Relaxed structures: CoPd

Films of CoPd with (11-20) faces were cut to different thicknesses. Each has the bulk's composition, and bare surfaces. Indices refer to the conventional cell of the ordered crystal (R-3m). On the cubic axes of the simpler crystal in which Co and Pd aren't told apart, (11-20) is of the type {110}. The in-plane lattice was held at the bulk's, and all atoms relaxed.

The (11-20) surface of CoPd (R-3m), 4.0 Å film, spin-polarized, relaxed in PBE (VASP):
6
Lattice="4.5663 -0.0016 0 -1.5713 4.3679 0 0 0 15.6791" pbc="T T F"
Pd 2.283 -0.001 6.474
Co -0.786 2.184 6.731
Co 0 0 7.84
Pd 1.497 2.183 7.84
Co -0.786 2.184 8.948
Pd 2.283 -0.001 9.205

The (11-20) surface of CoPd (R-3m), 5.4 Å film, spin-polarized, relaxed in PBE (VASP):
8
Lattice="4.5663 -0.0016 0 -1.5713 4.3679 0 0 0 17.0186" pbc="T T F"
Pd 2.283 -0.001 6.444
Co -0.786 2.184 6.845
Co 0 0 7.8
Pd 1.497 2.183 7.791
Pd 2.283 -0.001 9.227
Co -0.786 2.184 9.219
Co 0 0 10.173
Pd 1.497 2.183 10.575

The (11-20) surface of CoPd (R-3m), 6.7 Å film, spin-polarized, relaxed in PBE (VASP):
10
Lattice="4.5663 -0.0016 0 -1.5713 4.3679 0 0 0 18.3581" pbc="T T F"
Pd 2.283 -0.001 6.463
Co -0.786 2.184 6.826
Pd 1.497 2.183 7.764
Co 0 0 7.883
Pd 2.283 -0.001 9.179
Co -0.786 2.184 9.179
Co 0 0 10.475
Pd 1.497 2.183 10.594
Co -0.786 2.184 11.533
Pd 2.283 -0.001 11.895

The (11-20) surface of CoPd (R-3m), 8.0 Å film, spin-polarized, relaxed in PBE (VASP):
12
Lattice="4.5663 -0.0016 0 -1.5713 4.3679 0 0 0 19.6976" pbc="T T F"
Pd 2.283 -0.001 6.423
Co -0.786 2.184 6.864
Pd 1.497 2.183 7.776
Co 0 0 7.86
Pd 2.283 -0.001 9.141
Co -0.786 2.184 9.253
Co 0 0 10.444
Pd 1.497 2.183 10.557
Co -0.786 2.184 11.838
Pd 2.283 -0.001 11.922
Co 0 0 12.833
Pd 1.497 2.183 13.275
